Relaxed structures: Hf2Sn2S7Se

One point defect at a time was put into Hf2Sn2S7Se: Sn vacancy (next to 3 S and 3 Se); Hf vacancy (site 1 of 2). The perfect cell has 36 atoms. Its lattice was held, and the atoms relaxed.

Hf2Sn2S7Se (P3m1), relaxed in r2SCAN+D3(BJ) (VASP):
{"group": "P3m1", "cell": {"a": 3.66, "c": 23.914}, "sites": [["Hf", "1b", "1/3", "2/3", 0.437], ["Hf", "1c", "2/3", "1/3", 0.1905], ["S", "1a", 0, 0, 0.2496], ["S", "1a", 0, 0, 0.4961], ["S", "1a", 0, 0, 0.7472], ["S", "1b", "1/3", "2/3", 0.1313], ["S", "1b", "1/3", "2/3", 0.625], ["S", "1c", "2/3", "1/3", 0.3778], ["S", "1c", "2/3", "1/3", 0.8729], ["Se", "1a", 0, 0, 0.0021], ["Sn", "1b", "1/3", "2/3", 0.9343], ["Sn", "1c", "2/3", "1/3", 0.6861]]}

Hf2Sn2S7Se (P3m1), relaxed in rev-vdW-DF2 (VASP):
{"group": "P3m1", "cell": {"a": 3.67, "c": 23.755}, "sites": [["Hf", "1b", "1/3", "2/3", 0.4369], ["Hf", "1c", "2/3", "1/3", 0.1906], ["S", "1a", 0, 0, 0.2506], ["S", "1a", 0, 0, 0.497], ["S", "1a", 0, 0, 0.749], ["S", "1b", "1/3", "2/3", 0.1304], ["S", "1b", "1/3", "2/3", 0.6236], ["S", "1c", "2/3", "1/3", 0.3768], ["S", "1c", "2/3", "1/3", 0.8711], ["Se", "1a", 0, 0, 0.0036], ["Sn", "1b", "1/3", "2/3", 0.934], ["Sn", "1c", "2/3", "1/3", 0.6863]]}

A neutral Sn vacancy (next to 3 S and 3 Se) in Hf2Sn2S7Se (P3m1), 36-atom cell, relaxed in r2SCAN+D3(BJ) (VASP):
35
Lattice="5.4904 3.1699 0 0 -6.3397 0 0 0 -23.9136" pbc="T T T"
Sn 3.875 -2.014 -21.873
Sn 5.276 1.156 -21.873
S 1.83 -0.722 -21.656
S 0.034 -4.003 -20.588
S 3.626 -4.003 -20.588
S 0.019 -6.098 -17.791
S 1.83 -2.906 -17.795
S 3.641 0.242 -17.791
Sn 0.001 -3.985 -16.347
Sn 3.66 -3.985 -16.347
Sn 1.83 -0.809 -16.312
S 1.83 -5.032 -14.872
S 3.669 -1.884 -14.878
S 5.481 1.285 -14.878
S 0 -6.33 -11.894
S 1.83 -3.159 -11.893
S 3.66 0.01 -11.894
Hf 1.83 -5.278 -10.485
Hf 0 -2.108 -10.485
Hf 3.66 -2.108 -10.485
S 0 -4.221 -9.072
S 3.66 -4.221 -9.072
S 1.83 -1.051 -9.072
S 1.83 -3.644 -6.071
S 3.664 -0.469 -6.069
S 5.487 2.701 -6.069
Hf 1.83 -1.531 -4.666
Hf 5.489 -1.527 -4.66
Hf 3.661 1.643 -4.66
S 1.83 0.577 -3.254
S 0.007 -2.586 -3.244
S 3.653 -2.586 -3.244
Se 5.381 -2.225 -0.204
Se 3.77 0.945 -0.204
Se 1.83 -4.045 -0.099

A neutral Sn vacancy (next to 3 S and 3 Se) in Hf2Sn2S7Se (P3m1), 36-atom cell, relaxed in rev-vdW-DF2 (VASP):
35
Lattice="5.5052 3.1785 0 0 -6.3569 0 0 0 -23.7553" pbc="T T T"
Sn 3.861 -2.023 -21.706
Sn 5.315 1.155 -21.706
S 1.835 -0.661 -21.439
S 0.067 -4.046 -20.417
S 3.603 -4.046 -20.417
S 0.025 -6.114 -17.732
S 1.835 -2.903 -17.734
S 3.645 0.243 -17.732
Sn 0.001 -3.994 -16.262
Sn 3.669 -3.994 -16.262
Sn 1.835 -0.808 -16.213
S 1.835 -5.04 -14.754
S 3.684 -1.891 -14.763
S 5.492 1.287 -14.763
S 1.835 -3.179 -11.837
S 0 -0.002 -11.838
S 3.67 -0.002 -11.838
Hf 0 -2.127 -10.416
Hf 3.67 -2.127 -10.416
Hf 1.835 1.052 -10.417
S 0 -4.244 -8.992
S 1.835 -1.065 -8.991
S 3.67 2.113 -8.992
S 1.835 -3.647 -6.047
S 3.673 -0.467 -6.045
S 5.503 2.712 -6.045
Hf 1.835 -1.531 -4.625
Hf 5.504 -1.525 -4.627
Hf 3.672 1.653 -4.627
S 0.006 -2.589 -3.195
S 3.664 -2.589 -3.195
S 1.835 0.585 -3.206
Se 5.387 -2.226 -0.222
Se 3.789 0.952 -0.222
Se 1.835 -4.011 -0.111

A neutral Hf vacancy (site 1 of 2) in Hf2Sn2S7Se (P3m1), 36-atom cell, relaxed in r2SCAN+D3(BJ) (VASP):
35
Lattice="5.4904 3.1699 0 0 -6.3397 0 0 0 -23.9136" pbc="T T T"
Sn 3.418 -2.243 -22.38
Sn 1.588 -5.414 -22.323
Sn 5.246 0.928 -22.323
S 3.424 -4.333 -20.875
S 1.611 -1.192 -20.875
S 5.235 -1.193 -20.875
S 1.781 -3.187 -17.862
S 5.443 -3.187 -17.862
S 3.612 -0.016 -17.862
Sn 3.616 -4.242 -16.401
Sn 1.785 -1.072 -16.401
Sn 5.446 -1.072 -16.401
S 1.791 -5.295 -14.94
S 3.621 -2.125 -14.941
S 5.451 1.045 -14.94
S 0.156 -6.236 -11.862
S 1.99 -3.067 -11.86
S 3.818 0.099 -11.862
Hf 1.989 -5.178 -10.45
Hf 0.162 -2.012 -10.45
Hf 3.824 -2.008 -10.446
S 0.159 -4.124 -9.022
S 1.988 -0.944 -9.038
S 3.827 2.209 -9.038
S 2.379 -2.842 -6.236
S 0.39 -5.853 -5.406
S 4.267 0.111 -5.406
Hf 3.627 -3.964 -4.527
Hf 2.032 -1.201 -4.527
S 1.396 -5.278 -3.63
S 5.268 0.694 -3.63
S 3.267 -2.33 -2.809
Se 3.415 -0.102 -0.054
Se 5.27 3.025 -0.054
Se 1.557 -3.317 -0.047

A neutral Hf vacancy (site 1 of 2) in Hf2Sn2S7Se (P3m1), 36-atom cell, relaxed in rev-vdW-DF2 (VASP):
35
Lattice="5.5052 3.1785 0 0 -6.3569 0 0 0 -23.7553" pbc="T T T"
Sn 3.434 -2.245 -22.257
Sn 1.599 -5.425 -22.17
Sn 5.268 0.935 -22.17
S 3.442 -4.329 -20.703
S 1.633 -1.196 -20.703
S 5.249 -1.197 -20.703
S 1.78 -3.2 -17.791
S 5.452 -3.2 -17.792
S 3.616 -0.019 -17.792
Sn 3.62 -4.257 -16.302
Sn 1.784 -1.077 -16.302
Sn 5.456 -1.077 -16.302
S 1.791 -5.312 -14.813
S 3.626 -2.134 -14.815
S 5.462 1.045 -14.813
S 0.157 -6.253 -11.797
S 1.995 -3.075 -11.795
S 3.83 0.1 -11.797
Hf 1.997 -5.19 -10.371
Hf 0.164 -2.017 -10.371
Hf 3.837 -2.012 -10.37
S 0.16 -4.135 -8.931
S 1.994 -0.946 -8.948
S 3.839 2.216 -8.948
S 2.358 -2.866 -6.2
S 0.381 -5.867 -5.381
S 4.276 0.101 -5.381
Hf 3.637 -3.979 -4.49
Hf 2.034 -1.201 -4.49
S 1.399 -5.287 -3.574
S 5.287 0.693 -3.574
S 3.284 -2.331 -2.763
Se 1.555 -3.33 -0.097
Se 3.431 -0.084 -0.102
Se 5.304 3.029 -0.102
